Relaxed structures: Ca2FeOsO6

One point defect at a time was put into Ca2FeOsO6: Ca-on-Fe antisite; Os-on-Fe antisite; F interstitial. The perfect cell has 40 atoms. Its lattice was held, and the atoms relaxed.

Ca2FeOsO6 (P21/c), spin-polarized, relaxed in r2SCAN+rVV10:
{"group": "P2_1/c", "cell": {"a": 5.374, "b": 5.516, "c": 9.355, "beta": 125.02}, "sites": [["Ca", "4e", 0.2372, 0.0527, 0.7494], ["Fe", "2a", 0, 0, 0], ["O", "4e", 0.1602, 0.2016, 0.4547], ["O", "4e", 0.255, 0.708, 0.4536], ["O", "4e", 0.3403, 0.0243, 0.2524], ["Os", "2d", 0.5, 0, 0.5]]}

A neutral Ca-on-Fe antisite in Ca2FeOsO6 (P21/c), 40-atom cell, spin-polarized, relaxed in r2SCAN:
{"group": "P-1", "cell": {"a": 7.723, "b": 7.723, "c": 9.382, "alpha": 113.62, "beta": 113.62, "gamma": 91.47}, "sites": [["Ca", "1a", 0, 0, 0], ["Ca", "2i", 0.0875, 0.1476, 0.7408], ["Ca", "2i", 0.1044, 0.6544, 0.7484], ["Ca", "2i", 0.4, 0.8424, 0.2552], ["Ca", "2i", 0.4116, 0.3594, 0.2503], ["Fe", "1e", 0.5, 0.5, 0], ["Fe", "2i", 0.2537, 0.7509, 0.5025], ["O", "2i", 0.0191, 0.8146, 0.5415], ["O", "2i", 0.0703, 0.589, 0.2489], ["O", "2i", 0.0842, 0.76, 0.0541], ["O", "2i", 0.1711, 0.2073, 0.2719], ["O", "2i", 0.2341, 0.526, 0.5569], ["O", "2i", 0.2406, 0.0245, 0.9355], ["O", "2i", 0.2636, 0.464, 0.0394], ["O", "2i", 0.2735, 0.9851, 0.4575], ["O", "2i", 0.3454, 0.3209, 0.7531], ["O", "2i", 0.4256, 0.7313, 0.9551], ["O", "2i", 0.4461, 0.906, 0.754], ["O", "2i", 0.4755, 0.6805, 0.4476], ["Os", "1c", 0, 0.5, 0], ["Os", "1d", 0.5, 0, 0], ["Os", "2i", 0.2525, 0.2557, 0.5046]]}

A neutral Ca-on-Fe antisite in Ca2FeOsO6 (P21/c), 40-atom cell, spin-polarized, relaxed in PBEsol (doubtful):
{"group": "P-1", "cell": {"a": 7.659, "b": 7.659, "c": 9.273, "alpha": 113.44, "beta": 113.44, "gamma": 92.05}, "sites": [["Ca", "1a", 0, 0, 0], ["Ca", "2i", 0.0831, 0.1492, 0.7403], ["Ca", "2i", 0.104, 0.6581, 0.7506], ["Ca", "2i", 0.4007, 0.8401, 0.2544], ["Ca", "2i", 0.4138, 0.3564, 0.2485], ["Fe", "1e", 0.5, 0.5, 0], ["Fe", "2i", 0.2542, 0.7508, 0.5025], ["O", "2i", 0.0173, 0.8175, 0.54], ["O", "2i", 0.0685, 0.5884, 0.2487], ["O", "2i", 0.0873, 0.7625, 0.0546], ["O", "2i", 0.1711, 0.2083, 0.2725], ["O", "2i", 0.2301, 0.525, 0.5576], ["O", "2i", 0.2389, 0.0242, 0.933], ["O", "2i", 0.2607, 0.4628, 0.0406], ["O", "2i", 0.2767, 0.9885, 0.4583], ["O", "2i", 0.3459, 0.323, 0.7549], ["O", "2i", 0.4239, 0.7325, 0.9565], ["O", "2i", 0.4481, 0.9069, 0.7539], ["O", "2i", 0.4755, 0.6772, 0.4464], ["Os", "1c", 0, 0.5, 0], ["Os", "1d", 0.5, 0, 0], ["Os", "2i", 0.2536, 0.2581, 0.5078]]}

A neutral Ca-on-Fe antisite in Ca2FeOsO6 (P21/c), 40-atom cell, spin-polarized, relaxed in r2SCAN+rVV10:
{"group": "P-1", "cell": {"a": 7.701, "b": 7.701, "c": 9.355, "alpha": 113.6, "beta": 113.6, "gamma": 91.5}, "sites": [["Ca", "1a", 0, 0, 0], ["Ca", "2i", 0.0869, 0.1476, 0.7408], ["Ca", "2i", 0.1041, 0.6549, 0.7486], ["Ca", "2i", 0.4002, 0.8421, 0.2552], ["Ca", "2i", 0.4118, 0.3593, 0.2502], ["Fe", "1e", 0.5, 0.5, 0], ["Fe", "2i", 0.2537, 0.7509, 0.5026], ["O", "2i", 0.0196, 0.8153, 0.5418], ["O", "2i", 0.0706, 0.5888, 0.2491], ["O", "2i", 0.0848, 0.7605, 0.0542], ["O", "2i", 0.1713, 0.2076, 0.2715], ["O", "2i", 0.2334, 0.5261, 0.5568], ["O", "2i", 0.2402, 0.025, 0.9353], ["O", "2i", 0.2639, 0.4638, 0.0395], ["O", "2i", 0.274, 0.9848, 0.4573], ["O", "2i", 0.345, 0.3205, 0.753], ["O", "2i", 0.425, 0.7308, 0.955], ["O", "2i", 0.4462, 0.9061, 0.7537], ["O", "2i", 0.4752, 0.6798, 0.4476], ["Os", "1c", 0, 0.5, 0], ["Os", "1d", 0.5, 0, 0], ["Os", "2i", 0.2525, 0.2555, 0.5044]]}

A neutral Os-on-Fe antisite in Ca2FeOsO6 (P21/c), 40-atom cell, spin-polarized, relaxed in r2SCAN (doubtful):
{"group": "P-1", "cell": {"a": 7.723, "b": 7.723, "c": 9.382, "alpha": 113.62, "beta": 113.62, "gamma": 91.47}, "sites": [["Ca", "2i", 0.0937, 0.1474, 0.7445], ["Ca", "2i", 0.107, 0.6468, 0.7451], ["Ca", "2i", 0.4, 0.8394, 0.2528], ["Ca", "2i", 0.4172, 0.3608, 0.2551], ["Fe", "1e", 0.5, 0.5, 0], ["Fe", "2i", 0.251, 0.7521, 0.5003], ["O", "2i", 0.0225, 0.82, 0.5475], ["O", "2i", 0.0678, 0.5943, 0.2478], ["O", "2i", 0.0758, 0.7698, 0.0423], ["O", "2i", 0.1536, 0.1791, 0.2446], ["O", "2i", 0.2238, 0.5168, 0.541], ["O", "2i", 0.2307, 0.0283, 0.9528], ["O", "2i", 0.2686, 0.4746, 0.0462], ["O", "2i", 0.272, 0.981, 0.4507], ["O", "2i", 0.3395, 0.3203, 0.7414], ["O", "2i", 0.4312, 0.7286, 0.9549], ["O", "2i", 0.4339, 0.9095, 0.7531], ["O", "2i", 0.482, 0.6823, 0.4592], ["Os", "1a", 0, 0, 0], ["Os", "1c", 0, 0.5, 0], ["Os", "1d", 0.5, 0, 0], ["Os", "2i", 0.2475, 0.2486, 0.4956]]}

A neutral Os-on-Fe antisite in Ca2FeOsO6 (P21/c), 40-atom cell, spin-polarized, relaxed in PBEsol (doubtful):
{"group": "P-1", "cell": {"a": 7.659, "b": 7.659, "c": 9.273, "alpha": 113.44, "beta": 113.44, "gamma": 92.05}, "sites": [["Ca", "2i", 0.0912, 0.147, 0.7468], ["Ca", "2i", 0.1074, 0.6553, 0.7458], ["Ca", "2i", 0.4006, 0.8388, 0.2493], ["Ca", "2i", 0.4207, 0.3569, 0.2527], ["Fe", "1e", 0.5, 0.5, 0], ["Fe", "2i", 0.2486, 0.7482, 0.4944], ["O", "2i", 0.0224, 0.8224, 0.5495], ["O", "2i", 0.0608, 0.5908, 0.2466], ["O", "2i", 0.0734, 0.7747, 0.0489], ["O", "2i", 0.1603, 0.1869, 0.2491], ["O", "2i", 0.2224, 0.5156, 0.5436], ["O", "2i", 0.2297, 0.0248, 0.9524], ["O", "2i", 0.2684, 0.4736, 0.0501], ["O", "2i", 0.2739, 0.9814, 0.4478], ["O", "2i", 0.3381, 0.3142, 0.7432], ["O", "2i", 0.4276, 0.7257, 0.9532], ["O", "2i", 0.4315, 0.9081, 0.7502], ["O", "2i", 0.4782, 0.6784, 0.4533], ["Os", "1a", 0, 0, 0], ["Os", "1c", 0, 0.5, 0], ["Os", "1d", 0.5, 0, 0], ["Os", "2i", 0.2496, 0.2493, 0.4976]]}

A neutral Os-on-Fe antisite in Ca2FeOsO6 (P21/c), 40-atom cell, spin-polarized, relaxed in r2SCAN+rVV10 (doubtful):
{"group": "P-1", "cell": {"a": 7.701, "b": 7.701, "c": 9.355, "alpha": 113.6, "beta": 113.6, "gamma": 91.5}, "sites": [["Ca", "2i", 0.0935, 0.1477, 0.7447], ["Ca", "2i", 0.1069, 0.6472, 0.7452], ["Ca", "2i", 0.4002, 0.839, 0.2528], ["Ca", "2i", 0.4174, 0.3606, 0.2551], ["Fe", "1e", 0.5, 0.5, 0], ["Fe", "2i", 0.251, 0.7522, 0.5004], ["O", "2i", 0.023, 0.8206, 0.5478], ["O", "2i", 0.0681, 0.594, 0.2481], ["O", "2i", 0.0766, 0.77, 0.0426], ["O", "2i", 0.154, 0.1796, 0.2447], ["O", "2i", 0.2234, 0.5172, 0.5412], ["O", "2i", 0.2306, 0.0286, 0.9525], ["O", "2i", 0.2687, 0.4738, 0.0462], ["O", "2i", 0.2724, 0.9808, 0.4505], ["O", "2i", 0.3393, 0.3206, 0.7417], ["O", "2i", 0.4306, 0.7282, 0.9549], ["O", "2i", 0.4342, 0.9098, 0.7529], ["O", "2i", 0.4816, 0.6816, 0.4589], ["Os", "1a", 0, 0, 0], ["Os", "1c", 0, 0.5, 0], ["Os", "1d", 0.5, 0, 0], ["Os", "2i", 0.2475, 0.2488, 0.4956]]}

A neutral F interstitial in Ca2FeOsO6 (P21/c), 40-atom cell, spin-polarized, relaxed in PBEsol (doubtful):
41
Lattice="-5.3182 -5.5118 0.0008 5.3182 -5.5118 -0.0008 5.3135 0 7.6001" pbc="T T T"
Fe 0.037 -5.654 0.019
Os 2.741 -2.818 0.081
O 1.19 -7.166 0.339
O -3.614 -4.408 0.329
O 1.705 -4.427 0.4
O 1.235 -1.723 0.596
Ca 0.035 -3.133 1.838
Ca 0.134 -8.618 1.93
O 3.091 -8.089 1.853
Ca -2.672 -5.844 1.932
O -0.383 -5.498 1.897
O 4.895 -5.449 1.926
Ca 2.616 -5.828 1.995
O 3.198 -2.65 1.96
O 1.573 -9.964 3.467
O 1.005 -7.138 3.543
O 1.033 -1.694 3.484
O 1.59 -4.482 3.568
O -1.033 -3.804 3.723
Fe 2.66 -8.307 3.829
Os 5.341 -5.596 3.773
Os -0.051 -5.487 3.827
Fe 2.656 -2.771 3.808
O 3.743 -6.647 4.131
O 4.312 -3.956 4.13
O 3.735 -1.124 4.125
O -0.247 -4.967 5.631
Ca 5.407 -2.673 5.647
Ca 5.171 -8.138 5.652
O 5.745 -5.688 5.684
Ca 2.963 -5.143 5.692
O 2.203 -2.872 5.731
O 2.441 -8.681 5.784
Ca 8.03 -5.434 5.795
F 1.377 -6.473 6.013
O 3.879 -1.263 7.228
O 3.734 -6.711 7.269
O 4.296 -3.891 7.282
Fe 0.156 -5.611 7.484
O 4.37 -9.276 7.57
Os 2.711 -2.786 7.595

A neutral F interstitial in Ca2FeOsO6 (P21/c), 40-atom cell, spin-polarized, relaxed in r2SCAN+rVV10 (doubtful):
41
Lattice="-5.3737 -5.5159 0.0008 5.3737 -5.5159 -0.0008 5.369 0 7.6605" pbc="T T T"
O -1.01 -9.368 0.003
Fe 0.022 -5.606 0.052
Os 2.76 -2.821 0.094
O 1.188 -7.166 0.262
O -3.695 -4.401 0.318
O 1.66 -4.409 0.397
O 1.234 -1.693 0.621
Ca 0.17 -8.586 1.903
O 3.077 -8.121 1.868
Ca -2.686 -5.799 1.94
O -0.367 -5.534 1.919
Ca 0.005 -3.099 1.864
Ca 2.636 -5.83 1.973
O 4.958 -5.475 1.994
O 3.223 -2.641 1.973
O 1.573 -9.944 3.481
O 1.057 -1.634 3.544
O 1.036 -7.147 3.59
O 1.6 -4.452 3.563
Os 5.397 -5.595 3.801
O -1.059 -3.835 3.754
Fe 2.728 -2.799 3.809
Fe 2.691 -8.318 3.898
Os -0.034 -5.495 3.857
O 3.79 -1.126 4.146
O 3.802 -6.677 4.176
O 4.346 -3.984 4.152
O 5.782 -5.623 5.693
Ca 2.973 -5.169 5.747
O -0.215 -4.967 5.671
O 2.268 -2.863 5.746
Ca 5.484 -2.731 5.706
O 2.483 -8.697 5.829
Ca 5.239 -8.156 5.757
Ca 8.13 -5.464 5.846
F 1.381 -6.512 6.072
O 3.808 -6.736 7.337
O 4.329 -3.92 7.345
O 3.931 -1.253 7.318
Fe 0.17 -5.611 7.502
Os 2.743 -2.781 7.643
